Relaxed structures: In4P3As

One point defect at a time was put into In4P3As: As vacancy; In vacancy (next to 1 As and 3 P). The perfect cell has 32 atoms. Its lattice was held, and the atoms relaxed.

In4P3As (I212121), relaxed in r2SCAN:
{"group": "I2_12_12_1", "cell": {"a": 5.957, "b": 5.958, "c": 23.818}, "sites": [["As", "4c", 0, 0.25, 0.0635], ["In", "4a", 0.2461, 0, 0.25], ["In", "4b", 0.25, 0.0099, 0.5], ["In", "8d", 0.2434, 0.4974, 0.6271], ["P", "4c", 0, 0.25, 0.3123], ["P", "4c", 0, 0.25, 0.5636], ["P", "4c", 0, 0.25, 0.8107]]}

In4P3As (I212121), relaxed in PBEsol:
{"group": "I2_12_12_1", "cell": {"a": 5.93, "b": 5.931, "c": 23.705}, "sites": [["As", "4c", 0, 0.25, 0.9365], ["In", "4a", 0.2457, 0.5, 0.75], ["In", "4b", 0.25, 0.4896, 0.5], ["In", "8d", 0.2429, 0.0026, 0.3729], ["P", "4c", 0, 0.25, 0.1895], ["P", "4c", 0, 0.25, 0.4364], ["P", "4c", 0, 0.25, 0.6877]]}

A neutral As vacancy in In4P3As (I212121), 32-atom cell, spin-polarized, relaxed in r2SCAN:
31
Lattice="5.9577 5.9566 0 5.9577 -5.9566 0 -2.9788 -2.9783 -11.9088" pbc="T T T"
In 7.43 -2.929 -11.828
In 4.485 -0.049 -11.828
P 5.982 -4.532 -10.419
P -0.024 -4.403 -10.419
P 2.895 -7.285 -10.346
P 3.063 -1.65 -10.346
In -1.532 -2.877 -8.998
In 1.532 -0.101 -8.998
In 1.427 -5.748 -8.752
In 4.53 -3.187 -8.752
P 0 -1.489 -7.502
As 2.979 1.489 -7.469
P 5.958 -1.489 -7.406
In 4.561 -5.681 -6.213
In 1.397 -3.254 -6.213
In 7.467 -2.926 -5.911
In 4.448 -0.053 -5.911
As 2.873 -1.668 -4.562
As 9.043 -1.31 -4.562
P 6 -4.443 -4.451
P 5.915 1.465 -4.451
In 4.477 -3.016 -2.959
In 1.462 -0.057 -2.966
In 7.438 0.038 -2.959
In 4.496 3.035 -2.966
P 5.958 -1.489 -1.51
P 2.979 1.489 -1.515
P 8.936 1.489 -1.446
P 5.958 4.467 -1.383
In 7.431 -2.98 -0.016
In 4.485 0.001 -0.016

A neutral As vacancy in In4P3As (I212121), 32-atom cell, spin-polarized, relaxed in PBEsol:
31
Lattice="5.9308 5.9296 0 5.9308 -5.9296 0 -2.9654 -2.9648 -11.8527" pbc="T T T"
In 7.392 -2.917 -11.766
In 4.47 -0.048 -11.766
P 5.942 -4.506 -10.362
P -0.011 -4.388 -10.362
P 2.887 -7.255 -10.302
P 3.044 -1.639 -10.302
In -1.519 -2.868 -8.962
In 1.519 -0.097 -8.962
In 1.448 -5.726 -8.7
In 4.483 -3.168 -8.7
P 0 -1.482 -7.469
P 5.931 -1.482 -7.375
As 2.965 1.482 -7.437
In 4.52 -5.664 -6.186
In 1.411 -3.23 -6.186
In 7.424 -2.917 -5.887
In 4.437 -0.048 -5.887
As 2.864 -1.653 -4.539
As 8.998 -1.312 -4.539
P 5.961 -4.428 -4.437
P 5.9 1.463 -4.437
In 1.446 -0.056 -2.952
In 4.485 3.021 -2.952
In 4.458 -3.003 -2.943
In 7.404 0.038 -2.943
P 5.931 -1.482 -1.503
P 2.965 1.482 -1.515
P 8.896 1.482 -1.438
P 5.931 4.447 -1.369
In 7.401 -2.967 -0.018
In 4.461 0.003 -0.018

A neutral In vacancy (next to 1 As and 3 P) in In4P3As (I212121), 32-atom cell, relaxed in r2SCAN:
31
Lattice="5.9577 5.9566 0 5.9577 -5.9566 0 -2.9788 -2.9783 -11.9088" pbc="T T T"
In 4.494 -5.911 -11.858
In 1.517 -2.975 -11.858
In 7.376 -3.044 -11.827
In 4.424 -0.058 -11.825
P 2.969 -7.457 -10.47
P -0.015 -4.474 -10.437
P 5.88 -4.446 -10.299
P 3.012 -1.583 -10.324
In -1.487 -2.95 -8.974
In 1.463 -0.057 -8.991
In 7.432 -0.031 -8.979
As 3.114 -4.322 -7.697
P -0.008 -1.496 -7.462
P 5.929 -1.513 -7.536
As 2.966 1.474 -7.452
In 4.506 -5.87 -6.049
In 1.507 -3.004 -6.04
In 7.354 -2.95 -5.996
In 4.561 -0.027 -5.988
As 8.942 -1.449 -4.488
P 5.992 1.499 -4.474
P 5.957 -4.465 -4.441
As 2.982 -1.49 -4.446
In 4.496 2.956 -2.957
In 4.479 -3.022 -2.909
In 1.459 0.024 -2.903
In 7.426 0.036 -2.924
P 5.958 -1.492 -1.464
P 2.992 1.502 -1.451
P 8.927 1.476 -1.422
P 5.939 4.446 -1.434

A neutral In vacancy (next to 1 As and 3 P) in In4P3As (I212121), 32-atom cell, relaxed in PBEsol:
31
Lattice="5.9308 5.9296 0 5.9308 -5.9296 0 -2.9654 -2.9648 -11.8527" pbc="T T T"
In 4.479 -5.876 -11.784
In 1.519 -2.958 -11.784
In 7.314 -3.042 -11.739
In 4.394 -0.084 -11.738
P 2.944 -7.418 -10.41
P -0.01 -4.465 -10.376
P 5.783 -4.383 -10.178
P 3.042 -1.644 -10.205
In 1.447 -0.064 -8.998
In -1.487 -2.942 -8.937
In 7.416 -0.014 -8.886
As 3.202 -4.199 -7.771
P 5.854 -1.553 -7.552
P -0.005 -1.487 -7.44
As 2.938 1.453 -7.423
In 4.482 -5.81 -6.059
In 1.53 -2.996 -6.049
In 7.304 -2.93 -5.982
In 4.551 -0.041 -5.975
As 8.906 -1.429 -4.496
P 5.98 1.494 -4.48
P 5.931 -4.449 -4.418
As 2.964 -1.48 -4.422
In 4.48 2.944 -2.961
In 4.456 -3.013 -2.887
In 1.443 0.017 -2.862
In 7.39 0.033 -2.915
P 5.931 -1.485 -1.451
P 2.987 1.502 -1.432
P 8.88 1.463 -1.404
P 5.897 4.412 -1.395
